Relaxed structures: Cr

Films of Cr with (001) faces were cut to different thicknesses. Each has the bulk's composition, and bare surfaces. The in-plane lattice was held at the bulk's, and all atoms relaxed.

The (001) surface of Cr (Pm-3n), 6.2 Å film, relaxed in r2SCAN (doubtful):
11
Lattice="4.5093 0 0 0 4.5093 0 0 0 17.4883" pbc="T T F"
Cr 0 0 6.508
Cr 2.255 1.118 6.684
Cr 2.255 3.391 6.684
Cr 0 2.255 7.451
Cr 1.044 0 8.744
Cr 3.465 0 8.744
Cr 2.255 2.255 8.744
Cr 0 2.255 10.037
Cr 2.255 1.118 10.805
Cr 2.255 3.391 10.805
Cr 0 0 10.98

The (001) surface of Cr (Pm-3n), 6.2 Å film, relaxed in PBEsol:
11
Lattice="4.4883 0 0 0 4.4883 0 0 0 17.4883" pbc="T T F"
Cr 0 0 6.51
Cr 2.244 1.106 6.693
Cr 2.244 3.382 6.693
Cr 0 2.244 7.456
Cr 1.052 0 8.744
Cr 3.437 0 8.744
Cr 2.244 2.244 8.744
Cr 0 2.244 10.032
Cr 2.244 1.106 10.795
Cr 2.244 3.382 10.795
Cr 0 0 10.978

The (001) surface of Cr (Pm-3n), 8.4 Å film, relaxed in r2SCAN:
15
Lattice="4.5093 0 0 0 4.5093 0 0 0 19.7325" pbc="T T F"
Cr 0 0 6.542
Cr 2.255 1.125 6.669
Cr 2.255 3.384 6.669
Cr 0 2.255 7.483
Cr 1.097 0 8.762
Cr 3.412 0 8.762
Cr 2.255 2.255 8.77
Cr 0 2.255 9.866
Cr 0 0 10.963
Cr 2.255 1.158 10.97
Cr 2.255 3.351 10.97
Cr 0 2.255 12.25
Cr 1.129 0 13.064
Cr 3.38 0 13.064
Cr 2.255 2.255 13.19

The (001) surface of Cr (Pm-3n), 8.4 Å film, relaxed in PBEsol:
15
Lattice="4.4883 0 0 0 4.4883 0 0 0 19.7325" pbc="T T F"
Cr 0 0 6.542
Cr 2.244 1.116 6.691
Cr 2.244 3.372 6.691
Cr 0 2.244 7.468
Cr 1.095 0 8.767
Cr 3.393 0 8.767
Cr 2.244 2.244 8.775
Cr 0 2.244 9.866
Cr 0 0 10.957
Cr 2.244 1.149 10.965
Cr 2.244 3.339 10.965
Cr 0 2.244 12.265
Cr 1.128 0 13.042
Cr 3.36 0 13.042
Cr 2.244 2.244 13.191

The (001) surface of Cr (Pm-3n), 10.7 Å film, relaxed in r2SCAN (doubtful):
19
Lattice="4.5093 0 0 0 4.5093 0 0 0 21.9767" pbc="T T F"
Cr 0 0 6.54
Cr 2.255 1.127 6.657
Cr 2.255 3.382 6.657
Cr 0 2.255 7.455
Cr 1.096 0 8.755
Cr 3.414 0 8.755
Cr 2.255 2.255 8.769
Cr 0 2.255 9.877
Cr 0 0 10.988
Cr 2.255 1.127 10.988
Cr 2.255 3.383 10.988
Cr 0 2.255 12.1
Cr 1.096 0 13.222
Cr 3.414 0 13.222
Cr 2.255 2.255 13.208
Cr 0 2.255 14.522
Cr 2.255 1.127 15.32
Cr 2.255 3.382 15.32
Cr 0 0 15.437

The (001) surface of Cr (Pm-3n), 10.7 Å film, relaxed in PBEsol:
19
Lattice="4.4883 0 0 0 4.4883 0 0 0 21.9767" pbc="T T F"
Cr 0 0 6.546
Cr 2.244 1.12 6.688
Cr 2.244 3.368 6.688
Cr 0 2.244 7.459
Cr 1.096 0 8.768
Cr 3.392 0 8.768
Cr 2.244 2.244 8.783
Cr 0 2.244 9.875
Cr 0 0 10.988
Cr 2.244 1.121 10.988
Cr 2.244 3.367 10.988
Cr 0 2.244 12.102
Cr 1.096 0 13.209
Cr 3.392 0 13.209
Cr 2.244 2.244 13.194
Cr 0 2.244 14.517
Cr 2.244 1.12 15.289
Cr 2.244 3.368 15.289
Cr 0 0 15.43

The (001) surface of Cr (Pm-3n), 12.9 Å film, relaxed in r2SCAN (doubtful):
23
Lattice="4.5093 0 0 0 4.5093 0 0 0 24.2209" pbc="T T F"
Cr 0 0 6.539
Cr 2.255 1.131 6.65
Cr 2.255 3.378 6.65
Cr 0 2.255 7.464
Cr 1.097 0 8.75
Cr 3.412 0 8.75
Cr 2.255 2.255 8.764
Cr 0 2.255 9.846
Cr 0 0 10.989
Cr 2.255 1.125 10.986
Cr 2.255 3.384 10.986
Cr 0 2.255 12.11
Cr 1.129 0 13.235
Cr 3.38 0 13.235
Cr 2.255 2.255 13.232
Cr 0 2.255 14.375
Cr 0 0 15.457
Cr 2.255 1.158 15.471
Cr 2.255 3.352 15.471
Cr 0 2.255 16.757
Cr 1.124 0 17.571
Cr 3.386 0 17.571
Cr 2.255 2.255 17.682

The (001) surface of Cr (Pm-3n), 12.9 Å film, relaxed in PBEsol:
23
Lattice="4.4883 0 0 0 4.4883 0 0 0 24.2209" pbc="T T F"
Cr 0 0 6.549
Cr 2.244 1.124 6.682
Cr 2.244 3.364 6.682
Cr 0 2.244 7.461
Cr 1.096 0 8.764
Cr 3.392 0 8.764
Cr 2.244 2.244 8.781
Cr 0 2.244 9.857
Cr 0 0 10.995
Cr 2.244 1.12 10.991
Cr 2.244 3.369 10.991
Cr 0 2.244 12.11
Cr 1.125 0 13.23
Cr 3.364 0 13.23
Cr 2.244 2.244 13.226
Cr 0 2.244 14.364
Cr 0 0 15.44
Cr 2.244 1.148 15.457
Cr 2.244 3.341 15.457
Cr 0 2.244 16.76
Cr 1.12 0 17.539
Cr 3.368 0 17.539
Cr 2.244 2.244 17.672
